Relaxed structures: BiI

The crystal structure of BiI was changed from C2/m to wurtzite, CsCl type or rocksalt. The composition was held, and the atoms and the lattice relaxed within each structure's symmetry.

BiI (C2/m), relaxed in r2SCAN+D3(BJ) (VASP):
{"group": "C2/m", "cell": {"a": 14.838, "b": 4.374, "c": 10.621, "beta": 108.42}, "sites": [["Bi", "4i", 0.1774, 0, 0.9897], ["Bi", "4i", 0.2059, 0, 0.2881], ["I", "4i", 0.0489, 0.5, 0.2251], ["I", "4i", 0.1365, 0, 0.6197]]}

BiI (Pm-3m), unstable to distortion according to a learned potential, relaxed in r2SCAN+D3(BJ) (VASP):
{"group": "Pm-3m", "cell": {"a": 4.009}, "sites": [["Bi", "1a", 0, 0, 0], ["I", "1b", 0.5, 0.5, 0.5]]}
